Relaxed structures: Cd6S2Se3Te

One point defect at a time was put into Cd6S2Se3Te: S-on-Se antisite; Te-on-Se antisite; Cd vacancy (next to 2 S, 1 Se and 1 Te). The perfect cell has 36 atoms. Its lattice was held, and the atoms relaxed.

Cd6S2Se3Te (P31m), relaxed in r2SCAN:
{"group": "P31m", "cell": {"a": 7.493, "c": 7.056}, "sites": [["Cd", "1a", 0, 0, 0.4746], ["Cd", "2b", "1/3", "2/3", 0.5148], ["Cd", "3c", 0, 0.3591, 0.9984], ["S", "2b", "1/3", "2/3", 0.8771], ["Se", "3c", 0, 0.3419, 0.3754], ["Te", "1a", 0, 0, 0.8753]]}

Cd6S2Se3Te (P31m), relaxed in r2SCAN+D3(BJ)-ATM:
{"group": "P31m", "cell": {"a": 7.46, "c": 7.029}, "sites": [["Cd", "1a", 0, 0, 0.5256], ["Cd", "2b", "1/3", "2/3", 0.485], ["Cd", "3c", 0, 0.6408, 0.0015], ["S", "2b", "1/3", "2/3", 0.1229], ["Se", "3c", 0, 0.6579, 0.6247], ["Te", "1a", 0, 0, 0.1248]]}

A neutral S-on-Se antisite in Cd6S2Se3Te (P31m), 36-atom cell, relaxed in r2SCAN:
36
Lattice="-3.7463 -6.4888 7.0559 7.4926 0 7.0559 -3.7463 6.4888 7.0559" pbc="T T T"
Se -1.264 -2.209 2.648
Se -1.264 2.209 2.648
S 2.563 0 2.658
Cd 0.077 0 3.318
Te 0.004 0 6.154
Cd -1.345 -2.326 7.045
Cd 2.688 0 7.05
Cd -1.345 2.326 7.045
Se 2.455 -4.278 9.705
Se -1.285 -2.233 9.709
Se -4.927 0 9.703
Se 2.561 0 9.705
Se -1.285 2.233 9.709
Se 2.455 4.278 9.705
Cd -0.004 0 10.406
Cd -0.034 -4.389 10.649
Cd -0.034 4.389 10.649
Cd -3.752 -2.159 10.706
Cd 3.752 -2.166 10.682
Cd -3.752 2.159 10.706
Cd 3.752 2.166 10.682
S -0.005 -4.336 13.218
S 3.746 -2.165 13.24
Te -0.001 0 13.232
S 3.746 2.165 13.24
S -0.005 4.336 13.218
S -3.754 -2.148 13.27
S -3.754 2.148 13.27
Cd 2.393 -4.16 14.094
Cd -1.341 -2.338 14.095
Cd 2.692 0 14.095
Cd -1.341 2.338 14.095
Cd 2.393 4.16 14.094
Cd -4.804 0 14.198
Cd 0.007 0 17.47
Te 0.016 0 20.306

A neutral S-on-Se antisite in Cd6S2Se3Te (P31m), 36-atom cell, relaxed in PBEsol:
36
Lattice="-3.7114 -6.4283 6.9938 7.4228 0 6.9938 -3.7114 6.4283 6.9938" pbc="T T T"
Se -1.251 -2.187 2.624
S 2.54 0 2.634
Se -1.251 2.187 2.624
Cd 0.08 0 3.291
Te 0.003 0 6.1
Cd -1.333 -2.304 6.982
Cd 2.661 0 6.986
Cd -1.333 2.304 6.982
Se 2.433 -4.238 9.618
Se -1.272 -2.211 9.623
Se -4.882 0 9.616
Se 2.537 0 9.619
Se -1.272 2.211 9.623
Se 2.433 4.238 9.618
Cd -0.004 0 10.317
Cd -0.034 -4.349 10.557
Cd -3.717 -2.139 10.615
Cd 3.718 -2.145 10.591
Cd -3.717 2.139 10.615
Cd 3.718 2.145 10.591
Cd -0.034 4.349 10.557
S -0.006 -4.296 13.101
S 3.71 -2.145 13.124
Te -0.002 0 13.117
S 3.71 2.145 13.124
S -0.006 4.296 13.101
S -3.72 -2.127 13.154
S -3.72 2.127 13.154
Cd 2.369 -4.122 13.968
Cd -1.329 -2.316 13.969
Cd 2.667 0 13.969
Cd -1.329 2.316 13.969
Cd 2.369 4.122 13.968
Cd -4.761 0 14.074
Cd 0.007 0 17.318
Te 0.016 0 20.127

A neutral S-on-Se antisite in Cd6S2Se3Te (P31m), 36-atom cell, relaxed in r2SCAN+D3(BJ)-ATM:
36
Lattice="-3.7298 -6.4601 7.0288 7.4595 0 7.0288 -3.7298 6.4601 7.0288" pbc="T T T"
Se -1.259 -2.201 2.637
S 2.552 0 2.648
Se -1.259 2.201 2.637
Cd 0.076 0 3.303
Te 0.005 0 6.129
Cd -1.34 -2.315 7.019
Cd 2.676 0 7.023
Cd -1.34 2.315 7.019
Se 2.444 -4.259 9.667
Se -1.279 -2.224 9.672
Se -4.904 0 9.665
Se 2.55 0 9.668
Se -1.279 2.224 9.672
Se 2.444 4.259 9.667
Cd -0.005 0 10.364
Cd -0.034 -4.37 10.609
Cd 3.735 -2.156 10.642
Cd 3.735 2.156 10.642
Cd -0.034 4.37 10.609
Cd -3.735 -2.15 10.668
Cd -3.735 2.15 10.668
S -0.005 -4.317 13.166
S 3.729 -2.156 13.189
S -3.738 -2.138 13.219
Te -0.001 0 13.18
S -3.738 2.138 13.219
S 3.729 2.156 13.189
S -0.005 4.317 13.166
Cd 2.382 -4.142 14.04
Cd -1.335 -2.328 14.041
Cd 2.681 0 14.04
Cd -1.335 2.328 14.041
Cd 2.382 4.142 14.04
Cd -4.782 0 14.145
Cd 0.008 0 17.402
Te 0.017 0 20.227

A neutral Te-on-Se antisite in Cd6S2Se3Te (P31m), 36-atom cell, relaxed in r2SCAN:
36
Lattice="-3.7463 -6.4888 7.0559 7.4926 0 7.0559 -3.7463 6.4888 7.0559" pbc="T T T"
Te 2.561 0 2.624
Se -1.308 -2.23 2.65
Se -1.308 2.23 2.65
Cd -0.114 0 3.403
Te -0.008 0 6.214
Cd -1.344 -2.341 7.046
Cd 2.696 0 7.04
Cd -1.344 2.341 7.046
Se 2.479 -4.254 9.704
Se -1.271 -2.198 9.699
Se -4.936 0 9.709
Se 2.566 0 9.707
Se -1.271 2.198 9.699
Se 2.479 4.254 9.704
Cd 0.009 0 10.407
Cd -3.735 -2.172 10.654
Cd 3.738 -2.159 10.702
Cd -3.735 2.172 10.654
Cd 3.738 2.159 10.702
Cd 0.05 -4.234 10.752
Cd 0.05 4.234 10.752
S -3.734 -2.187 13.2
Te 0 0 13.236
S -3.734 2.187 13.2
S 0.008 -4.31 13.289
S 3.748 -2.161 13.255
S 3.748 2.161 13.255
S 0.008 4.31 13.289
Cd -4.8 0 13.937
Cd 2.415 -4.16 14.112
Cd -1.357 -2.319 14.11
Cd 2.689 0 14.112
Cd -1.357 2.319 14.11
Cd 2.415 4.16 14.112
Cd -0.015 0 17.435
Te -0.027 0 20.251

A neutral Te-on-Se antisite in Cd6S2Se3Te (P31m), 36-atom cell, relaxed in PBEsol:
36
Lattice="-3.7114 -6.4283 6.9938 7.4228 0 6.9938 -3.7114 6.4283 6.9938" pbc="T T T"
Se -1.297 -2.21 2.626
Te 2.533 0 2.6
Se -1.297 2.21 2.626
Cd -0.116 0 3.374
Te -0.007 0 6.159
Cd -1.331 -2.318 6.981
Cd 2.672 0 6.975
Cd -1.331 2.318 6.981
Se 2.454 -4.217 9.618
Se -1.258 -2.179 9.612
Se -4.89 0 9.623
Se 2.541 0 9.619
Se -1.258 2.179 9.612
Se 2.454 4.217 9.618
Cd 0.008 0 10.316
Cd -3.7 -2.152 10.563
Cd 3.701 -2.139 10.61
Cd 3.701 2.139 10.61
Cd -3.7 2.152 10.563
Cd 0.048 -4.197 10.66
Cd 0.048 4.197 10.66
S -3.698 -2.166 13.085
S 3.713 -2.14 13.138
Te 0.001 0 13.118
S 3.713 2.14 13.138
S -3.698 2.166 13.085
S 0.009 -4.27 13.173
S 0.009 4.27 13.173
Cd -4.753 0 13.816
Cd 2.395 -4.122 13.986
Cd -1.342 -2.297 13.984
Cd 2.664 0 13.986
Cd -1.342 2.297 13.984
Cd 2.395 4.122 13.986
Cd -0.015 0 17.286
Te -0.023 0 20.074

A neutral Te-on-Se antisite in Cd6S2Se3Te (P31m), 36-atom cell, relaxed in r2SCAN+D3(BJ)-ATM:
36
Lattice="-3.7298 -6.4601 7.0288 7.4595 0 7.0288 -3.7298 6.4601 7.0288" pbc="T T T"
Se -1.303 -2.22 2.64
Te 2.551 0 2.611
Se -1.303 2.22 2.64
Cd -0.113 0 3.39
Te -0.008 0 6.191
Cd -1.338 -2.332 7.019
Cd 2.684 0 7.014
Cd -1.338 2.332 7.019
Se 2.467 -4.234 9.666
Se -1.265 -2.189 9.661
Se -4.913 0 9.672
Se 2.556 0 9.669
Se -1.265 2.189 9.661
Se 2.467 4.234 9.666
Cd 0.01 0 10.366
Cd -3.718 -2.163 10.612
Cd -3.718 2.163 10.612
Cd 0.05 -4.215 10.714
Cd 3.721 -2.149 10.664
Cd 3.721 2.149 10.664
Cd 0.05 4.215 10.714
S -3.717 -2.177 13.147
S -3.717 2.177 13.147
S 0.008 -4.291 13.239
S 3.731 -2.151 13.205
Te 0.001 0 13.184
S 3.731 2.151 13.205
S 0.008 4.291 13.239
Cd -4.78 0 13.88
Cd 2.405 -4.142 14.059
Cd -1.351 -2.308 14.056
Cd 2.678 0 14.059
Cd -1.351 2.308 14.056
Cd 2.405 4.142 14.059
Cd -0.016 0 17.364
Te -0.028 0 20.17

A neutral Cd vacancy (next to 2 S, 1 Se and 1 Te) in Cd6S2Se3Te (P31m), 36-atom cell, spin-polarized, relaxed in r2SCAN:
35
Lattice="-3.7463 -6.4888 7.0559 7.4926 0 7.0559 -3.7463 6.4888 7.0559" pbc="T T T"
Se 2.636 0 2.642
Se -1.291 -2.193 2.674
Se -1.291 2.193 2.674
Cd 0.084 0 3.287
Te 0.072 0 6.18
Cd -1.342 -2.339 7.064
Cd -1.342 2.339 7.064
Se 2.517 0 9.46
Se 2.479 -4.264 9.718
Se -1.278 -2.206 9.718
Se -4.935 0 9.718
Se -1.278 2.206 9.718
Se 2.479 4.264 9.718
Cd 0.091 0 10.415
Cd 3.667 -2.044 10.64
Cd 3.667 2.044 10.64
Cd -3.752 -2.178 10.689
Cd -3.752 2.178 10.689
Cd 0.021 -4.299 10.758
Cd 0.021 4.299 10.758
S -3.738 -2.165 13.248
S 3.756 -2.152 13.231
S -3.738 2.165 13.248
S 3.756 2.152 13.231
S -0.033 -4.34 13.258
Te -0.014 0 13.25
S -0.033 4.34 13.258
Cd 2.329 -4.151 14.088
Cd -1.33 -2.391 14.113
Cd -4.794 0 14.098
Cd 2.686 0 14.107
Cd -1.33 2.391 14.113
Cd 2.329 4.151 14.088
Cd -0.006 0 17.497
Te -0.005 0 20.324

A neutral Cd vacancy (next to 2 S, 1 Se and 1 Te) in Cd6S2Se3Te (P31m), 36-atom cell, spin-polarized, relaxed in PBEsol (doubtful):
35
Lattice="-3.7114 -6.4283 6.9938 7.4228 0 6.9938 -3.7114 6.4283 6.9938" pbc="T T T"
Se -1.277 -2.161 2.649
Se 2.575 0 2.628
Se -1.277 2.161 2.649
Cd 0.054 0 3.422
Te 0.285 0 6.233
Cd -1.289 -2.225 6.952
Cd -1.289 2.225 6.952
Se 2.494 0 9.366
Se 2.438 -4.222 9.615
Se -1.272 -2.189 9.612
Se -4.9 0 9.618
Se -1.272 2.189 9.612
Se 2.438 4.222 9.615
Cd 0.078 0 10.318
Cd -3.723 -2.153 10.594
Cd 3.634 -2.039 10.551
Cd 3.634 2.039 10.551
Cd -3.723 2.153 10.594
Cd 0.007 -4.262 10.673
Cd 0.007 4.262 10.673
S -3.72 -2.152 13.13
S 3.724 -2.134 13.111
Te -0.019 0 13.121
S 3.724 2.134 13.111
S -3.72 2.152 13.13
S -0.051 -4.338 13.155
S -0.051 4.338 13.155
Cd 2.305 -4.116 13.963
Cd -1.323 -2.37 13.957
Cd -4.762 0 13.981
Cd 2.657 0 13.965
Cd -1.323 2.37 13.957
Cd 2.305 4.116 13.963
Cd -0.019 0 17.332
Te -0.014 0 20.131

A neutral Cd vacancy (next to 2 S, 1 Se and 1 Te) in Cd6S2Se3Te (P31m), 36-atom cell, spin-polarized, relaxed in r2SCAN+D3(BJ)-ATM:
35
Lattice="-3.7298 -6.4601 7.0288 7.4595 0 7.0288 -3.7298 6.4601 7.0288" pbc="T T T"
Se 2.625 0 2.631
Se -1.286 -2.178 2.664
Se -1.286 2.178 2.664
Cd 0.088 0 3.303
Te 0.128 0 6.187
Cd -1.33 -2.315 7.033
Cd -1.33 2.315 7.033
Se 2.5 0 9.384
Se 2.463 -4.244 9.68
Se -1.274 -2.199 9.681
Se -4.913 0 9.676
Se -1.274 2.199 9.681
Se 2.463 4.244 9.68
Cd 0.092 0 10.372
Cd -3.738 -2.169 10.649
Cd 3.646 -2.03 10.59
Cd 3.646 2.03 10.59
Cd -3.738 2.169 10.649
Cd 0.017 -4.284 10.728
Cd 0.017 4.284 10.728
S -0.046 -4.354 13.221
S -3.721 -2.158 13.197
S 3.741 -2.143 13.172
Te -0.018 0 13.197
S 3.741 2.143 13.172
S -3.721 2.158 13.197
S -0.046 4.354 13.221
Cd 2.316 -4.134 14.032
Cd -4.77 0 14.043
Cd 2.673 0 14.049
Cd 2.316 4.134 14.032
Cd -1.322 -2.389 14.056
Cd -1.322 2.389 14.056
Cd -0.008 0 17.427
Te -0.003 0 20.243
